Crystal record: K3CoNi2F9 (C2/m)

The starting structure is that of K3MgCu2F9 (P4/mmm), with Cu replaced by Ni, and Mg replaced by Co.

Method
VASP relaxed the atoms and the lattice in PBE+U, with PBE PAW potentials (F, K_sv, Co, Ni_pv), a 520 eV cutoff, Gaussian smearing of 0.05 eV, U = 3.32 eV on Co d, U = 6.2 eV on Ni d and 6×6×2 k-points along the computed cell's own vectors. r2SCAN was run once at that geometry, with no U, from the same starting spins. The spins are collinear and spin–orbit coupling is left out, so no moment has an orbital part. An atom's moment is the part within a sphere round it, so the atoms' moments needn't add up to the cell's. In a test, such moments on V to Ni lay typically 0.2 to 0.4 μB from measured ordered moments. In a test, a search of spin orders like the one below ended with antiparallel spins for three in four known antiferromagnets, and with parallel ones for seven in eight ferromagnets.

Computing times, on virtual CPUs of a shared server
Method | k-points | Work | Runs | Total CPU time
PBE+U (VASP) | 6×6×2 | 1 cell of 15 atoms, relaxed | 11 | 9.7 h
r2SCAN (VASP) | 6×6×2 | 1 cell of 15 atoms, fixed geometry | 1 | 3.4 h
A total includes any relaxation, mostly from another method's geometry, and further runs for band edges, spin states, other properties or references, whose cells and meshes can differ.

To within 0.02 Å, the relaxed crystal has the higher symmetry P4/mmm. In a test of crystals so near a higher symmetry, about one in twenty had stopped over 1 meV per atom short of its minimum. The PBE+U formation energy is against the pure elements, each relaxed by the same method but with no U on Co or Ni. It includes the fitted corrections of Wang et al. (2021) that the Materials Project uses: −0.462 eV for each F, −1.638 eV for each Co and −2.541 eV for each Ni. In a test on known compounds, such values lay typically 0.05 eV per atom from measured enthalpies, and over 0.18 in one case of ten. It doesn't show whether the crystal is stable against other compounds.

Structure
The crystal is monoclinic, C2/m (No. 12), with a = 5.780 Å, b = 5.781 Å, c = 12.254 Å, β = 90.0°. These and the sites are of the conventional cell, and the computed one has 15 atoms.

Element | Site | Position | Spin moment in PBE+U (μB) | Spin moment in r2SCAN (μB)
F | 4f | 1/4, 1/4, 1/2 | −0.05 | −0.08
F | 8j | 0.2499, 0.2502, 0.1660 | 0.04 | 0.06
F | 4i | 0.0013, 0, 0.3312 | 0.00 | 0.00
F | 2a | 0, 0, 0 | 0.04 | 0.06
K | 4i | 0.4983, 0, 0.3315 | 0.00 | 0.00
K | 2b | 0, 1/2, 0 | 0.00 | 0.00
Co | 2c | 0, 0, 1/2 | −2.80 | −2.74
Ni | 4i | 0.0001, 0, 0.1659 | 1.85 | 1.78

Results
Net spin moment of the 15-atom cell: PBE+U gives 1.00 μB, r2SCAN gives 1.00 μB
Formation energy: PBE+U gives −2.669 eV/atom
Volume: PBE+U gives 13.65 Å³ per atom

In PBE+U the state given has antiparallel spins that don't cancel, and a gap at the computed k-points. Its spins started with sizes of 4 μB on Co and 3 μB on Ni. The crystal was first relaxed from a start with parallel spins, and two other patterns of signs were then tried at that geometry. The lower lay 12 meV per atom of Co or Ni below the first state, so it was relaxed in its turn and was taken further. The first had parallel spins, with a net moment of 7.00 μB for this cell. An order that wasn't tried may lie lower. While the symmetry was kept, the lowest of these states had partly filled d levels and no gap. So it was relaxed again with no symmetry, which lets the d orbitals fill otherwise. That lowered it by 55 meV per atom, and gave the structure and values here. The orders weren't compared again. Any distortions of under 0.02 Å were then averaged out. The crystal started in the space group P4/mmm and ended in C2/m. That change may belong to this one state at 0 K, and need not be seen in a sample.